Relaxed structures: MgSiN2

Films of MgSiN2 with (110) faces were cut to different thicknesses. Each has the bulk's composition, and bare surfaces. Indices refer to the conventional cell of the ordered crystal (I-42d). The in-plane lattice was held at the bulk's, and all atoms relaxed.

The (110) surface of MgSiN2 (I-42d), 11.4 Å film, relaxed in PBEsol (Quantum ESPRESSO):
28
Lattice="5.1585 0.0005 0 -1.0381 5.053 0 0 0 23.1798" pbc="T T F"
N 1.719 0.52 6.51
Mg 2.073 2.489 6.7
N 3.921 3.364 6.929
Si -0.78 4.993 6.982
N 4.484 0.829 8.127
Si 4.616 2.564 8.321
Mg 1.6 5.043 8.294
N 1.133 3.023 8.525
N 3.717 3.021 9.763
Mg 0 0.018 9.988
Si 2.04 2.538 9.952
N 1.929 0.799 10.153
N 1.392 3.327 11.381
Si 2.564 0.013 11.59
Mg 4.617 2.545 11.59
N 4.24 0.494 11.799
N 1.666 0.476 13.027
Si 5.143 0.018 13.228
Mg 2.043 2.524 13.192
N 3.97 3.331 13.417
N 4.486 0.809 14.655
Si 4.598 2.543 14.859
Mg 1.563 4.997 14.885
N 1.113 3.021 15.053
Si 2.17 2.286 16.198
N 3.675 3.062 16.25
Mg -0.999 5.048 16.48
N 1.897 0.738 16.67

The (110) surface of MgSiN2 (I-42d), 14.7 Å film, relaxed in PBEsol (Quantum ESPRESSO):
36
Lattice="5.1585 0.0005 0 -1.0381 5.053 0 0 0 26.4386" pbc="T T F"
N 1.722 0.519 6.506
Mg 2.077 2.489 6.698
N 3.926 3.36 6.929
Si -0.777 4.991 6.979
N 4.488 0.826 8.125
Si 4.62 2.561 8.321
Mg 1.604 5.042 8.29
N 1.137 3.022 8.525
N 3.722 3.015 9.765
Mg 0.005 0.012 9.982
Si 2.043 2.537 9.953
N 1.933 0.796 10.147
N 1.395 3.324 11.384
Si 2.567 0.011 11.581
Mg 4.622 2.537 11.595
N 4.244 0.484 11.793
N 1.664 0.487 13.011
Si 5.148 0.009 13.219
Mg 2.043 2.541 13.219
N 3.979 3.325 13.428
N 4.501 0.799 14.645
Mg 2.566 0.015 14.844
Si 4.627 2.537 14.857
N 1.145 3.017 15.055
N 3.729 3 16.292
Si 2.047 2.541 16.486
Mg 4.11 5.046 16.456
N 1.916 0.801 16.674
N 1.389 3.332 17.914
Si 2.542 0.012 18.118
Mg -0.495 2.467 18.149
N 4.215 0.491 18.313
N 1.619 0.531 19.509
Si -0.924 4.809 19.459
Mg 2.101 2.518 19.74
N 3.958 3.262 19.932
